Relaxed structures: Ca2LuSbO6

In Ca2LuSbO6, every Ca atom was replaced by Mg, Zn, Sr or Cd. Each began in the structure of Ca2LuSbO6, and the atoms and the lattice relaxed within its symmetry.

Ca2LuSbO6 (C2/m), unstable to distortion according to a learned potential, relaxed in PBEsol (VASP):
{"group": "C2/m", "cell": {"a": 9.725, "b": 5.718, "c": 5.657, "beta": 124.57}, "sites": [["Ca", "4i", 0.2478, 0, 0.7225], ["Lu", "2a", 0, 0, 0], ["O", "4i", 0.2355, 0.5, 0.8515], ["O", "8j", 0.0653, 0.2579, 0.3288], ["Sb", "2d", 0, 0.5, 0.5]]}

Ca2LuSbO6 (C2/m), unstable to distortion according to a learned potential, relaxed in PBEsol+D3 (GPAW):
{"group": "C2/m", "cell": {"a": 9.672, "b": 5.688, "c": 5.636, "beta": 124.53}, "sites": [["Ca", "4i", 0.2474, 0, 0.7223], ["Lu", "2a", 0, 0, 0], ["O", "4i", 0.235, 0.5, 0.8511], ["O", "8j", 0.0653, 0.2581, 0.3293], ["Sb", "2d", 0, 0.5, 0.5]]}

Mg2LuSbO6 (C2/m), unstable to distortion according to a learned potential, relaxed in PBEsol (VASP):
{"group": "C2/m", "cell": {"a": 9.468, "b": 5.665, "c": 5.276, "beta": 123.58}, "sites": [["Lu", "2a", 0, 0, 0], ["Mg", "4i", 0.2476, 0.5, 0.2996], ["O", "4i", 0.2311, 0.5, 0.9032], ["O", "8j", 0.0893, 0.2586, 0.3546], ["Sb", "2d", 0, 0.5, 0.5]]}

Zn2LuSbO6 (C2/m), unstable to distortion according to a learned potential, relaxed in PBEsol (VASP):
{"group": "C2/m", "cell": {"a": 9.374, "b": 5.71, "c": 5.235, "beta": 123.19}, "sites": [["Lu", "2a", 0, 0, 0], ["O", "4i", 0.2333, 0.5, 0.5536], ["O", "8j", 0.0897, 0.2605, 0.8232], ["Sb", "2d", 0, 0.5, 0.5], ["Zn", "4i", 0.2458, 0.5, 0.1979]]}

Sr2LuSbO6 (C2/m), relaxed in PBEsol (VASP):
{"group": "C2/m", "cell": {"a": 9.968, "b": 5.783, "c": 5.821, "beta": 125.19}, "sites": [["Lu", "2a", 0, 0, 0], ["O", "4i", 0.2378, 0.5, 0.8185], ["O", "8j", 0.0447, 0.2587, 0.3074], ["Sb", "2d", 0, 0.5, 0.5], ["Sr", "4i", 0.2482, 0, 0.7378]]}

Cd2LuSbO6 (C2/m), relaxed in PBEsol (VASP):
{"group": "C2/m", "cell": {"a": 9.694, "b": 5.779, "c": 5.531, "beta": 124.77}, "sites": [["Cd", "4i", 0.2489, 0.5, 0.2204], ["Lu", "2a", 0, 0, 0], ["O", "4i", 0.2354, 0.5, 0.5982], ["O", "8j", 0.073, 0.2599, 0.8078], ["Sb", "2d", 0, 0.5, 0.5]]}

Cd2LuSbO6 (C2/m), relaxed in PBEsol+D3 (GPAW):
{"group": "C2/m", "cell": {"a": 9.631, "b": 5.751, "c": 5.497, "beta": 124.8}, "sites": [["Cd", "4i", 0.249, 0.5, 0.2208], ["Lu", "2a", 0, 0, 0], ["O", "4i", 0.2352, 0.5, 0.5966], ["O", "8j", 0.0734, 0.2602, 0.8077], ["Sb", "2d", 0, 0.5, 0.5]]}

Cd2LuSbO6 (C2/m), held on the lattice of Ca2LuSbO6, relaxed in r2SCAN (VASP):
{"group": "C2/m", "cell": {"a": 9.748, "b": 5.725, "c": 5.677, "beta": 124.58}, "sites": [["Cd", "4i", 0.2495, 0, 0.7249], ["Lu", "2a", 0, 0, 0], ["O", "4i", 0.2327, 0.5, 0.8664], ["O", "8j", 0.0717, 0.2589, 0.3395], ["Sb", "2d", 0, 0.5, 0.5]]}

Cd2LuSbO6 (C2/m), held on the lattice of Ca2LuSbO6, relaxed in PBEsol (VASP):
{"group": "C2/m", "cell": {"a": 9.725, "b": 5.718, "c": 5.657, "beta": 124.57}, "sites": [["Cd", "4i", 0.2498, 0.5, 0.2752], ["Lu", "2a", 0, 0, 0], ["O", "4i", 0.234, 0.5, 0.8704], ["O", "8j", 0.0731, 0.2578, 0.3397], ["Sb", "2d", 0, 0.5, 0.5]]}
